Relaxed structures: Sn2S3Te

Sheets with different numbers of layers were taken from layered Sn2S3Te, stacked as in the bulk. Each sheet stands free in vacuum, and its atoms and in-plane lattice relaxed.

Sn2S3Te (C2/m), relaxed in HSE06+D3 (VASP):
{"group": "C2/m", "cell": {"a": 12.78, "b": 7.509, "c": 9.097, "beta": 134.31}, "sites": [["S", "4i", 0.026, 0.5, 0.8312], ["S", "8j", 0.2234, 0.2522, 0.6677], ["Sn", "4g", 0, 0.2545, 0], ["Sn", "4i", 0.2499, 0, 0.5037], ["Te", "4i", 0.0615, 0, 0.8338]]}

A sheet of Sn2S3Te (C2/m), 1 layer, relaxed in HSE06+D3 (VASP):
12
Lattice="7.5058 0 0 -3.7529 6.5045 0 0 0 16.8159" pbc="T T F"
Te 3.753 5.432 6.555
S 1.864 2.165 6.998
S 5.641 2.165 6.998
S 0 5.42 6.99
Sn 1.914 0 8.408
Sn 5.592 0 8.408
Sn 3.753 3.227 8.388
Sn 0 3.278 8.428
S 3.753 1.084 9.826
S -1.888 4.34 9.818
S 1.888 4.34 9.818
Te 0 1.072 10.261

A sheet of Sn2S3Te (C2/m), 1 layer, relaxed in rVV10 (our DFT code):
12
Lattice="7.6656 0 0 -3.8328 6.6414 0 0 0 16.8159" pbc="T T F"
Te 3.833 5.545 6.503
S 0 5.537 6.948
S 1.908 2.21 6.953
S 5.758 2.21 6.953
Sn 1.956 0 8.408
Sn 5.71 0 8.408
Sn 0 3.347 8.425
Sn 3.833 3.295 8.391
S 3.833 1.105 9.868
S -1.925 4.431 9.863
S 1.925 4.431 9.863
Te 0 1.096 10.313

A sheet of Sn2S3Te (C2/m), 1 layer, relaxed in r2SCAN+D3(BJ) (our DFT code):
12
Lattice="7.5278 0 0 -3.7639 6.5233 0 0 0 16.8159" pbc="T T F"
Te 3.764 5.447 6.544
S 1.872 2.17 6.986
S 5.656 2.17 6.986
S 0 5.438 6.978
Sn 1.92 0 8.408
Sn 5.608 0 8.408
Sn 3.764 3.236 8.39
Sn 0 3.287 8.426
S 3.764 1.086 9.838
S -1.892 4.353 9.83
S 1.892 4.353 9.83
Te 0 1.077 10.272

A sheet of Sn2S3Te (C2/m), 2 layers, relaxed in HSE06+D3 (VASP):
24
Lattice="7.5057 0 0 -3.7529 6.5053 0 0 0 22.8816" pbc="T T F"
Te 3.753 5.423 6.372
S 1.865 2.156 6.815
S 5.641 2.156 6.815
S 0 5.412 6.815
Sn 3.753 3.217 8.203
Sn 0 3.267 8.248
Sn -1.841 6.497 8.227
Sn 1.841 6.497 8.227
S 3.753 1.08 9.644
S -1.893 4.327 9.637
S 1.893 4.327 9.637
Te 0 1.062 10.074
Te 0 5.383 12.808
S 1.893 2.118 13.245
S 5.613 2.118 13.245
S 3.753 5.365 13.237
Sn 0 3.178 14.633
Sn 3.753 3.228 14.679
Sn -1.912 6.453 14.654
Sn 1.912 6.453 14.654
S 0 1.033 16.067
S -1.865 4.289 16.066
S 1.865 4.289 16.066
Te 3.753 1.022 16.509

A sheet of Sn2S3Te (C2/m), 2 layers, relaxed in rVV10 (our DFT code):
24
Lattice="7.6921 0 0 -3.8461 6.6686 0 0 0 22.8816" pbc="T T F"
Te 3.846 5.576 6.486
S 1.908 2.218 6.936
S 5.784 2.218 6.936
S 0 5.562 6.955
Sn 1.96 0.003 8.4
Sn 5.733 0.003 8.4
Sn 3.846 3.306 8.352
Sn 0 3.358 8.417
S -1.948 4.435 9.848
S 1.948 4.435 9.848
S 3.846 1.129 9.853
Te 0 1.095 10.299
Te 0 5.512 12.583
S 1.948 2.172 13.033
S 5.744 2.172 13.033
S 3.846 5.477 13.029
Sn 0 3.249 14.465
Sn 3.846 3.301 14.53
Sn -1.96 6.604 14.482
Sn 1.96 6.604 14.482
S 0 1.045 15.926
S -1.908 4.389 15.945
S 1.908 4.389 15.945
Te 3.846 1.031 16.395

A sheet of Sn2S3Te (C2/m), 2 layers, relaxed in r2SCAN+D3(BJ) (our DFT code):
24
Lattice="7.5322 0 0 -3.7661 6.5285 0 0 0 22.8816" pbc="T T F"
Te 3.766 5.449 6.444
S 1.872 2.167 6.886
S 5.661 2.167 6.886
S 0 5.438 6.892
Sn 3.766 3.233 8.281
Sn 0 3.282 8.331
Sn -1.847 6.525 8.314
Sn 1.847 6.525 8.314
S 3.766 1.093 9.741
S -1.903 4.344 9.733
S 1.903 4.344 9.733
Te 0 1.07 10.171
Te 0 5.398 12.711
S 1.903 2.124 13.149
S 5.629 2.124 13.149
S 3.766 5.375 13.141
Sn 0 3.186 14.55
Sn 3.766 3.235 14.6
Sn -1.919 6.471 14.568
Sn 1.919 6.471 14.568
S 0 1.03 15.99
S -1.872 4.301 15.996
S 1.872 4.301 15.996
Te 3.766 1.019 16.437
